Relaxed structures: CaTcF6

Biaxial strain was applied to CaTcF6 in the (0001) plane. Positive strain is tensile. Indices refer to the conventional cell of the ordered crystal (R-3). On the cubic axes of the simpler crystal in which Ca and Tc aren't told apart, (0001) is of the type {111}. The atoms and the rest of the lattice relaxed, so that the only stress is the imposed one.

CaTcF6 (R-3), -1% biaxial strain in the (0001) plane, relaxed in PBEsol (VASP):
{"group": "R-3", "cell": {"a": 5.823, "c": 14.633}, "sites": [["Ca", "3a", 0, 0, 0], ["F", "18f", 0.0228, 0.5139, 0.2432], ["Tc", "3b", 0, 0, 0.5]]}

CaTcF6 (R-3), -2% biaxial strain in the (0001) plane, relaxed in PBEsol (VASP):
{"group": "R-3", "cell": {"a": 5.764, "c": 14.854}, "sites": [["Ca", "3a", 0, 0, 0], ["F", "18f", 0.021, 0.5072, 0.2426], ["Tc", "3b", 0, 0, 0.5]]}

CaTcF6 (R-3), -3% biaxial strain in the (0001) plane, relaxed in PBEsol (VASP) (doubtful: the cell's symmetry or starting geometry may have kept it from a lower structure):
{"group": "R-3", "cell": {"a": 5.705, "c": 15.062}, "sites": [["Ca", "3a", 0, 0, 0], ["F", "18f", 0.0193, 0.5038, 0.242], ["Tc", "3b", 0, 0, 0.5]]}

CaTcF6 (R-3), -3% biaxial strain in the (0001) plane, other dimensions held, relaxed in PBEsol (VASP):
{"group": "R-3", "cell": {"a": 5.705, "c": 14.407}, "sites": [["Ca", "3a", 0, 0, 0], ["F", "18f", 0.0265, 0.4403, 0.244], ["Tc", "3b", 0, 0, 0.5]]}
